CaMgZr2O6 (Pmn21)

CaMgZr2O6 was derived from CaTiO3 (Pnma) by replacing 50% of the Ca by Mg in an ordered pattern, then replacing Ti by Zr.

How was it computed?
We optimised the atoms and lattice with plane-wave r2SCAN in VASP, keeping the symmetry. We then ran the hybrid HSE06 (VASP) on the result. For comparison we relaxed it with PBEsol (VASP).

Computing times, on virtual CPUs of a shared Intel Xeon server
Method | k-points | One run
r2SCAN (VASP) | 4×3×4 | 4.7 min on 2 CPUs
PBEsol (VASP) | 4×3×4 | 4.5 min on 1 CPU
mBJ (VASP) | 4×3×4 | 6.8 min on 2 CPUs
B1WC (VASP) | 2×2×2 | 3.9 min on 16 CPUs
HSE06 (VASP) | 3×2×3 | 9.7 min on 16 CPUs
One run is the wall time to compute the 20-atom cell from scratch, at fixed geometry with those k-points, plus any analysis of its bands, orbitals and charges, which differs between methods. Semilocal runs correct the energies, forces and stresses of HSE06 (VASP) for a coarse k-mesh, and a single run's time leaves them out.

A machine-learned potential finds that this structure, once disturbed, distorts and gains at least 7 meV per atom. The HSE06 k-mesh is coarse, which can put its gap about 0.05 eV off.

Where are the atoms?
The crystal is orthorhombic (Pmn21). Its primitive cell in extended XYZ format, in Å:
20
Lattice="5.657 0 0 0 7.9161 0 0 0 5.448" pbc="T T T"
O 2.414 1.979 3.294
O 3.097 5.937 1.939
O 0.415 5.937 0.57
O 5.388 1.979 4.663
O 1.121 4.462 3.781
O 4.641 3.417 1.778
O 1.708 3.454 1.057
O 3.845 4.5 4.502
O 3.845 7.375 4.502
O 1.708 0.504 1.057
O 4.641 0.541 1.778
O 1.121 7.412 3.781
Mg 0.242 1.979 2.673
Mg 2.586 5.937 5.397
Ca 5.358 5.937 2.774
Ca 3.128 1.979 0.05
Zr 0.019 0.004 5.445
Zr 2.81 7.912 2.721
Zr 2.81 3.962 2.721
Zr 0.019 3.954 5.445

What does the calculation predict?
Method | Band gap (eV) | Formation energy (eV/atom) | Volume per atom (Å³) | Harmonic-mean electron mass (m_e)
r2SCAN | 4.63 | −3.479 | 12.20 | 1.179
HSE06 | 5.74 | n/a | n/a | n/a
PBEsol | 4.10 | −3.264 | 12.06 | 1.154

In r2SCAN the gap is direct; the valence edge is mainly O p; the conduction edge is mainly Zr d.

What is known of its stability?
At 0 K, the machine-learned potential MACE-MPA-0 finds it unstable, with imaginary vibration at the zone centre (down to 109i cm⁻¹).